Relaxed structures: ReSSe

Sheets with different numbers of (0001) layers were taken from layered ReSSe, stacked as in the bulk. Indices refer to the conventional cell of the ordered crystal (P-3m1). Each sheet stands free in vacuum, and its atoms and in-plane lattice relaxed.

A sheet of ReSSe (P-3m1), 3 layers, relaxed in PBE+D3(BJ) (VASP):
9
Lattice="3.1313 0 0 -1.5657 2.7118 0 0 0 28.7921" pbc="T T F"
Se 0 1.808 6.391
Re 1.566 0.904 8.266
S 0 1.808 9.788
S 1.566 0.904 12.728
Re 0 1.808 14.242
Se 1.566 0.904 16.087
Se 0 1.808 19.013
Re 1.566 0.904 20.872
S 0 1.808 22.384

A sheet of ReSSe (P-3m1), 4 layers, relaxed in PBE+D3(BJ) (VASP):
12
Lattice="3.119 0 0 -1.5595 2.7011 0 0 0 35.0362" pbc="T T F"
Se 0 1.801 6.3
Re 1.56 0.9 8.183
S 0 1.801 9.712
S 1.56 0.9 12.667
Re 0 1.801 14.188
Se 1.56 0.9 16.047
Se 0 1.801 18.99
Re 1.56 0.9 20.848
S 0 1.801 22.369
S 1.56 0.9 25.324
Re 0 1.801 26.853
Se 1.56 0.9 28.736
